Relaxed structures: Mn2CuGe

One point defect at a time was put into Mn2CuGe: Cu vacancy; Ge vacancy. The perfect cell has 32 atoms. Its lattice was held, and the atoms relaxed.

A neutral Cu vacancy in Mn2CuGe (P4/mmm), 32-atom cell, spin-polarized, relaxed in r2SCAN:
{"group": "I4/mmm", "cell": {"a": 7.559, "c": 14.768}, "sites": [["Cu", "2b", 0, 0, 0.5], ["Cu", "4c", 0, 0.5, 0], ["Cu", "4d", 0, 0.5, 0.25], ["Cu", "4e", 0, 0, 0.2431], ["Ge", "8f", 0.25, 0.25, 0.25], ["Ge", "8h", 0.2476, 0.2476, 0.5], ["Mn", "16n", 0, 0.2485, 0.373], ["Mn", "16n", 0, 0.2506, 0.1209]]}

A neutral Cu vacancy in Mn2CuGe (P4/mmm), 32-atom cell, spin-polarized, relaxed in PBEsol:
{"group": "I4/mmm", "cell": {"a": 7.357, "c": 14.368}, "sites": [["Cu", "2b", 0, 0, 0.5], ["Cu", "4c", 0, 0.5, 0], ["Cu", "4d", 0, 0.5, 0.25], ["Cu", "4e", 0, 0, 0.2473], ["Ge", "8f", 0.25, 0.25, 0.25], ["Ge", "8h", 0.2485, 0.2485, 0], ["Mn", "16n", 0, 0.2492, 0.3746], ["Mn", "16n", 0, 0.2493, 0.1223]]}

A neutral Cu vacancy in Mn2CuGe (P4/mmm), 32-atom cell, spin-polarized, relaxed in r2SCAN+rVV10:
{"group": "I4/mmm", "cell": {"a": 7.499, "c": 14.675}, "sites": [["Cu", "2b", 0, 0, 0.5], ["Cu", "4c", 0, 0.5, 0], ["Cu", "4d", 0, 0.5, 0.25], ["Cu", "4e", 0, 0, 0.2439], ["Ge", "8f", 0.25, 0.25, 0.25], ["Ge", "8h", 0.2484, 0.2484, 0.5], ["Mn", "16n", 0, 0.2486, 0.3733], ["Mn", "16n", 0, 0.2504, 0.1211]]}

A neutral Ge vacancy in Mn2CuGe (P4/mmm), 32-atom cell, spin-polarized, relaxed in r2SCAN:
{"group": "I4/mmm", "cell": {"a": 7.559, "c": 14.768}, "sites": [["Cu", "8f", 0.25, 0.25, 0.25], ["Cu", "8h", 0.2441, 0.2441, 0.5], ["Ge", "2b", 0, 0, 0.5], ["Ge", "4c", 0, 0.5, 0], ["Ge", "4d", 0, 0.5, 0.25], ["Ge", "4e", 0, 0, 0.2471], ["Mn", "16n", 0, 0.2481, 0.121], ["Mn", "16n", 0, 0.2491, 0.3729]]}

A neutral Ge vacancy in Mn2CuGe (P4/mmm), 32-atom cell, spin-polarized, relaxed in PBEsol:
{"group": "I4/mmm", "cell": {"a": 7.357, "c": 14.368}, "sites": [["Cu", "8f", 0.25, 0.25, 0.25], ["Cu", "8h", 0.2487, 0.2487, 0], ["Ge", "2b", 0, 0, 0.5], ["Ge", "4c", 0, 0.5, 0], ["Ge", "4d", 0, 0.5, 0.25], ["Ge", "4e", 0, 0, 0.2465], ["Mn", "16n", 0, 0.2485, 0.3741], ["Mn", "16n", 0, 0.2509, 0.1236]]}

A neutral Ge vacancy in Mn2CuGe (P4/mmm), 32-atom cell, spin-polarized, relaxed in r2SCAN+rVV10:
{"group": "I4/mmm", "cell": {"a": 7.499, "c": 14.675}, "sites": [["Cu", "8f", 0.25, 0.25, 0.25], ["Cu", "8h", 0.2471, 0.2471, 0], ["Ge", "2a", 0, 0, 0], ["Ge", "4c", 0, 0.5, 0], ["Ge", "4d", 0, 0.5, 0.25], ["Ge", "4e", 0, 0, 0.2523], ["Mn", "16n", 0, 0.2489, 0.1262], ["Mn", "16n", 0, 0.2496, 0.3778]]}
